Relaxed structures: BaHfO2S

In BaHfO2S, one Hf atom in 8 was replaced by Sc or Fe. All runs used one cell of 40 atoms, in which the atoms and the lattice relaxed.

Fe substituting for Hf in BaHfO2S (P4mm), 1 in 8, spin-polarized, relaxed in PBEsol:
{"group": "I4mm", "cell": {"a": 11.243, "c": 11.993}, "sites": [["Ba", "8d", 0, 0.2462, 0.1382], ["Ba", "8d", 0, 0.248, 0.6433], ["Fe", "2a", 0, 0, 0.9564], ["Hf", "2a", 0, 0, 0.4478], ["Hf", "4b", 0, 0.5, 0.4472], ["Hf", "8c", 0.248, 0.248, 0.9459], ["O", "8c", 0.1189, 0.1189, 0.9855], ["O", "8c", 0.1261, 0.1261, 0.4924], ["O", "16e", 0.1247, 0.3738, 0.9934], ["S", "2a", 0, 0, 0.2498], ["S", "2a", 0, 0, 0.7647], ["S", "4b", 0, 0.5, 0.2468], ["S", "8c", 0.2487, 0.2487, 0.2462]]}
